Relaxed structures: Ag6Al

In Ag6Al, every Al atom was replaced by Si, Zn, Ga or In. Each began in the structure of Ag6Al, and the atoms and the lattice relaxed within its symmetry.

Ag6Al (C2/m), relaxed in PBEsol (our DFT code):
{"group": "C2/m", "cell": {"a": 8.896, "b": 4.095, "c": 6.384, "beta": 98.86}, "sites": [["Ag", "4i", 0.067, 0.5, 0.7166], ["Ag", "4i", 0.1436, 0, 0.4212], ["Ag", "4i", 0.2174, 0.5, 0.1398], ["Al", "2a", 0, 0, 0]]}

Ag6Al (C2/m), relaxed in SG4 (VASP):
{"group": "C2/m", "cell": {"a": 8.899, "b": 4.094, "c": 6.384, "beta": 98.84}, "sites": [["Ag", "4i", 0.0672, 0.5, 0.7165], ["Ag", "4i", 0.1435, 0, 0.4215], ["Ag", "4i", 0.2172, 0.5, 0.1398], ["Al", "2a", 0, 0, 0]]}

Ag6Al (C2/m), relaxed in HISS (our DFT code):
{"group": "C2/m", "cell": {"a": 9.096, "b": 4.169, "c": 6.445, "beta": 97.9}, "sites": [["Ag", "4i", 0.0668, 0.5, 0.7185], ["Ag", "4i", 0.1433, 0, 0.4206], ["Ag", "4i", 0.2183, 0.5, 0.1398], ["Al", "2a", 0, 0, 0]]}

Ag6Si (C2/m), relaxed in PBEsol (our DFT code):
{"group": "C2/m", "cell": {"a": 9.533, "b": 4.488, "c": 5.364, "beta": 94.02}, "sites": [["Ag", "4i", 0.0604, 0.5, 0.2629], ["Ag", "4i", 0.1371, 0, 0.6026], ["Ag", "4i", 0.2424, 0.5, 0.8486], ["Si", "2a", 0, 0, 0]]}

Ag6Si (C2/m), relaxed in SG4 (VASP):
{"group": "C2/m", "cell": {"a": 9.525, "b": 4.486, "c": 5.363, "beta": 94.03}, "sites": [["Ag", "4i", 0.0605, 0.5, 0.2629], ["Ag", "4i", 0.1373, 0, 0.6018], ["Ag", "4i", 0.2418, 0.5, 0.8491], ["Si", "2a", 0, 0, 0]]}

Ag6Si (C2/m), relaxed in HSE06 (our DFT code):
{"group": "C2/m", "cell": {"a": 9.642, "b": 4.574, "c": 5.486, "beta": 93.7}, "sites": [["Ag", "4i", 0.0585, 0.5, 0.2616], ["Ag", "4i", 0.1377, 0, 0.603], ["Ag", "4i", 0.2434, 0.5, 0.8482], ["Si", "2a", 0, 0, 0]]}

Ag6Si (C2/m), relaxed in HISS (our DFT code):
{"group": "C2/m", "cell": {"a": 9.628, "b": 4.571, "c": 5.484, "beta": 93.69}, "sites": [["Ag", "4i", 0.0584, 0.5, 0.2612], ["Ag", "4i", 0.1377, 0, 0.6023], ["Ag", "4i", 0.243, 0.5, 0.8485], ["Si", "2a", 0, 0, 0]]}

Ag6Zn (C2/m), relaxed in r2SCAN (our DFT code):
{"group": "C2/m", "cell": {"a": 9.09, "b": 4.094, "c": 6.385, "beta": 97.59}, "sites": [["Ag", "4i", 0.068, 0.5, 0.7188], ["Ag", "4i", 0.1428, 0, 0.4227], ["Ag", "4i", 0.2168, 0.5, 0.1401], ["Zn", "2a", 0, 0, 0]]}

Ag6Zn (C2/m), relaxed in PBEsol (our DFT code):
{"group": "C2/m", "cell": {"a": 9.006, "b": 4.036, "c": 6.324, "beta": 97.6}, "sites": [["Ag", "4i", 0.0684, 0.5, 0.7183], ["Ag", "4i", 0.1429, 0, 0.4235], ["Ag", "4i", 0.2161, 0.5, 0.1401], ["Zn", "2a", 0, 0, 0]]}

Ag6Zn (C2/m), relaxed in SG4 (VASP):
{"group": "C2/m", "cell": {"a": 9.008, "b": 4.033, "c": 6.331, "beta": 97.65}, "sites": [["Ag", "4i", 0.0686, 0.5, 0.718], ["Ag", "4i", 0.1429, 0, 0.4238], ["Ag", "4i", 0.2158, 0.5, 0.1401], ["Zn", "2a", 0, 0, 0]]}

Ag6Zn (C2/m), relaxed in HSE06 (our DFT code):
{"group": "C2/m", "cell": {"a": 9.131, "b": 4.101, "c": 6.53, "beta": 98.23}, "sites": [["Ag", "4i", 0.0694, 0.5, 0.7175], ["Ag", "4i", 0.1428, 0, 0.4238], ["Ag", "4i", 0.2145, 0.5, 0.1392], ["Zn", "2a", 0, 0, 0]]}

Ag6Zn (C2/m), relaxed in HISS (our DFT code):
{"group": "C2/m", "cell": {"a": 9.119, "b": 4.102, "c": 6.533, "beta": 98.31}, "sites": [["Ag", "4i", 0.0693, 0.5, 0.7177], ["Ag", "4i", 0.1428, 0, 0.4237], ["Ag", "4i", 0.2145, 0.5, 0.1391], ["Zn", "2a", 0, 0, 0]]}

Ag6Ga (C2/m), relaxed in PBEsol (our DFT code):
{"group": "C2/m", "cell": {"a": 8.947, "b": 4.109, "c": 6.354, "beta": 98.23}, "sites": [["Ag", "4i", 0.0668, 0.5, 0.7154], ["Ag", "4i", 0.144, 0, 0.4224], ["Ag", "4i", 0.2193, 0.5, 0.1411], ["Ga", "2a", 0, 0, 0]]}

Ag6Ga (C2/m), relaxed in SG4 (VASP):
{"group": "C2/m", "cell": {"a": 8.945, "b": 4.107, "c": 6.358, "beta": 98.31}, "sites": [["Ag", "4i", 0.0671, 0.5, 0.7153], ["Ag", "4i", 0.1439, 0, 0.4226], ["Ag", "4i", 0.2188, 0.5, 0.1411], ["Ga", "2a", 0, 0, 0]]}

Ag6Ga (C2/m), relaxed in HSE06 (our DFT code):
{"group": "C2/m", "cell": {"a": 9.096, "b": 4.218, "c": 6.433, "beta": 97.62}, "sites": [["Ag", "4i", 0.0657, 0.5, 0.7166], ["Ag", "4i", 0.1442, 0, 0.4216], ["Ag", "4i", 0.221, 0.5, 0.1415], ["Ga", "2a", 0, 0, 0]]}

Ag6Ga (C2/m), relaxed in HISS (our DFT code):
{"group": "C2/m", "cell": {"a": 9.084, "b": 4.218, "c": 6.429, "beta": 97.68}, "sites": [["Ag", "4i", 0.0656, 0.5, 0.7171], ["Ag", "4i", 0.1441, 0, 0.4213], ["Ag", "4i", 0.2209, 0.5, 0.1414], ["Ga", "2a", 0, 0, 0]]}

Ag6In (C2/m), relaxed in PBEsol (our DFT code):
{"group": "C2/m", "cell": {"a": 9.071, "b": 4.136, "c": 6.524, "beta": 98.89}, "sites": [["Ag", "4i", 0.0712, 0.5, 0.7089], ["Ag", "4i", 0.1442, 0, 0.4294], ["Ag", "4i", 0.2155, 0.5, 0.1455], ["In", "2a", 0, 0, 0]]}

Ag6In (C2/m), relaxed in SG4 (VASP):
{"group": "C2/m", "cell": {"a": 9.075, "b": 4.136, "c": 6.524, "beta": 98.9}, "sites": [["Ag", "4i", 0.0713, 0.5, 0.709], ["Ag", "4i", 0.1441, 0, 0.4294], ["Ag", "4i", 0.2155, 0.5, 0.1455], ["In", "2a", 0, 0, 0]]}

Ag6In (C2/m), relaxed in HSE06 (our DFT code):
{"group": "C2/m", "cell": {"a": 9.271, "b": 4.24, "c": 6.571, "beta": 97.88}, "sites": [["Ag", "4i", 0.0713, 0.5, 0.7096], ["Ag", "4i", 0.1442, 0, 0.4289], ["Ag", "4i", 0.2153, 0.5, 0.145], ["In", "2a", 0, 0, 0]]}

Ag6In (C2/m), relaxed in HISS (our DFT code):
{"group": "C2/m", "cell": {"a": 9.26, "b": 4.239, "c": 6.567, "beta": 97.92}, "sites": [["Ag", "4i", 0.0712, 0.5, 0.7103], ["Ag", "4i", 0.1441, 0, 0.4286], ["Ag", "4i", 0.2152, 0.5, 0.1447], ["In", "2a", 0, 0, 0]]}

Ag6In (C2/m), held on the lattice of Ag6Al, relaxed in r2SCAN (our DFT code):
{"group": "C2/m", "cell": {"a": 8.994, "b": 4.157, "c": 6.413, "beta": 98.51}, "sites": [["Ag", "4i", 0.0716, 0.5, 0.7099], ["Ag", "4i", 0.1438, 0, 0.4294], ["Ag", "4i", 0.215, 0.5, 0.1451], ["In", "2a", 0, 0, 0]]}

Ag6In (C2/m), held on the lattice of Ag6Al, relaxed in PBEsol (our DFT code):
{"group": "C2/m", "cell": {"a": 8.896, "b": 4.095, "c": 6.384, "beta": 98.86}, "sites": [["Ag", "4i", 0.0715, 0.5, 0.7096], ["Ag", "4i", 0.1439, 0, 0.4293], ["Ag", "4i", 0.2151, 0.5, 0.145], ["In", "2a", 0, 0, 0]]}

Ag6In (C2/m), held on the lattice of Ag6Al, relaxed in SG4 (VASP):
{"group": "C2/m", "cell": {"a": 8.899, "b": 4.094, "c": 6.384, "beta": 98.84}, "sites": [["Ag", "4i", 0.0716, 0.5, 0.7097], ["Ag", "4i", 0.1438, 0, 0.4294], ["Ag", "4i", 0.215, 0.5, 0.145], ["In", "2a", 0, 0, 0]]}

Ag6In (C2/m), held on the lattice of Ag6Al, relaxed in HSE06 (our DFT code):
{"group": "C2/m", "cell": {"a": 9.098, "b": 4.169, "c": 6.442, "beta": 97.88}, "sites": [["Ag", "4i", 0.0716, 0.5, 0.7101], ["Ag", "4i", 0.1439, 0, 0.429], ["Ag", "4i", 0.215, 0.5, 0.1448], ["In", "2a", 0, 0, 0]]}

Ag6In (C2/m), held on the lattice of Ag6Al, relaxed in HISS (our DFT code):
{"group": "C2/m", "cell": {"a": 9.095, "b": 4.167, "c": 6.447, "beta": 97.91}, "sites": [["Ag", "4i", 0.0715, 0.5, 0.7107], ["Ag", "4i", 0.1438, 0, 0.4287], ["Ag", "4i", 0.215, 0.5, 0.1445], ["In", "2a", 0, 0, 0]]}
